Computed properties of Y4As2PSb (Cmmm)

This crystal was built from Y4As3Sb (Cmmm) by replacing 33.3% of the As by P in an ordered pattern.

We optimised the atoms and lattice with plane-wave r2SCAN in VASP, keeping the symmetry. For comparison we relaxed it with PBEsol (GPAW) and the machine-learned potential PET-MAD-S 1.6.

Computing times, on virtual CPUs of a shared Intel Xeon server
Method | k-points | One run
r2SCAN (VASP) | 5×5×8 | not given
r2SCAN (GPAW) | 5×5×8 | 6 min on 8 CPUs
PBEsol (GPAW) | 5×5×8 | 3.8 min on 4 CPUs
MS-B86bl (VASP) | 5×5×8 | not given
SCAN (VASP) | 5×5×8 | not given
HSE06 (VASP) | 4×4×8 | not given
PET-MAD-S 1.6 | n/a | under 1 s on 1 CPU
One run is the wall time to compute the 8-atom cell from scratch, at fixed geometry with those k-points, plus any analysis of its bands, orbitals and charges, which differs between methods. HSE06 (VASP) takes its exact exchange from every second k-point along each axis.

The formation energy's elemental references include orthorhombic P. The density of states is a broadened average over interpolated bands, and can be 20% or more from the value at the Fermi level itself.

Property | r2SCAN | PBEsol | PET-MAD-S 1.6
Formation energy (eV/atom) | −1.718 | −1.503 | −1.718
Volume per atom (Å³) | 25.47 | 24.38 | 25.43
Bulk modulus (GPa) | n/a | n/a | 71
Density of states within 0.4 eV of E_F (states/eV per atom) | 0.11 | 0.16 | n/a

It has no band gap in r2SCAN. It has none in HSE06 either.

At 0 K, PET-MAD-S 1.6 finds no imaginary vibration in a supercell of 16 atoms. Its r2SCAN energy of mixing from Y4As3Sb and Y4P3Sb in the Cmmm structure is −8 meV/atom.

The crystal is orthorhombic (Cmmm). Its primitive cell in extended XYZ format, in Å:
8
Lattice="4.1738 -5.8861 0 4.1738 5.8861 0 0 0 4.1463" pbc="T T T"
P 0 0 2.073
As 2.087 2.943 0
As 2.087 -2.943 0
Y 1.961 0 0
Y 6.386 0 0
Y 4.174 -3.029 2.073
Y 4.174 3.029 2.073
Sb 4.174 0 2.073